Monoclinic Sb2SSe2 from first principles

Sb2SSe2 was built from As2SSe2 (C2/m; itself a constructed crystal) by replacing As by P, then replacing P by Sb.

Structure relaxed by rVV10 in our DFT code. Relaxed separately: the hybrid HSE06+D3(BJ) (VASP) and the machine-learned potential MACE-MPA-0+D3(BJ).

Computing times, on virtual CPUs of a shared AMD EPYC server
Method | k-points | One run
rVV10 (our DFT code) | 7×7×3 | 72 s on 1 CPU
MS1 (VASP) | 7×7×3 | not given
CAM-B3LYP (VASP) | 4×4×2 | not given
HSE06+D3(BJ) (VASP) | 4×4×2 | not given
MACE-MPA-0+D3(BJ) | n/a | under 1 s on 1 CPU
One run is the wall time to compute the 10-atom cell from scratch, at fixed geometry with those k-points, plus any analysis of its bands, orbitals and charges, which differs between methods. Semilocal runs correct the energies, forces and stresses of HSE06+D3(BJ) (VASP) for a coarse k-mesh, and a single run's time leaves them out.

Spin-orbit coupling is left out of the properties listed below, though the crystal holds Sb. The formation energy's elemental references include the S8 molecule. HSE06+D3(BJ) (VASP): In tests on layered crystals, this functional made a layer's own lattice about 1% too small, and put the layers about 3% too close. The HSE06+D3(BJ) k-mesh is coarse, which can put its gap about 0.05 eV off. The geometry comes from the rVV10 functional, which tends to make lattice constants too large, by up to about 3%.

Monoclinic, C2/m (No. 12), with a = 14.015 Å, b = 4.051 Å, c = 10.038 Å, β = 99.5°
S 4i (0.8659, 0, 0.0455)
Sb 4i (0.1072, 0, 0.4360), 4i (0.6971, 0, 0.1296)
Se 4i (0.2766, 0, 0.3409), 4i (0.5182, 0, 0.2749)

Band gap (eV): rVV10 gives 0.41, HSE06+D3(BJ) gives 0.97
Formation energy (eV/atom): rVV10 gives −0.272, HSE06+D3(BJ) gives −0.275, MACE-MPA-0+D3(BJ) gives −0.286
Volume per atom (Å³): rVV10 gives 28.10, HSE06+D3(BJ) gives 25.23, MACE-MPA-0+D3(BJ) gives 27.24
Bulk modulus (GPa): rVV10 gives 28, MACE-MPA-0+D3(BJ) gives 21

In rVV10 the gap is indirect; the valence edge is mainly Se p and S p; the conduction edge is mainly Sb p. CAM-B3LYP typically makes a semiconductor's gap 2.5 eV too wide. The hybrid CAM-B3LYP in the program VASP disagrees on the band gap, giving 3.31 eV. r2SCAN+D3(BJ) in our DFT code has no result, as its relaxation didn't settle in 14 steps.

A sample of this composition has been made, with a cell that fits Pnma (Moustafa et al., 2009).

At 0 K, rVV10 finds no imaginary vibration at the zone centre.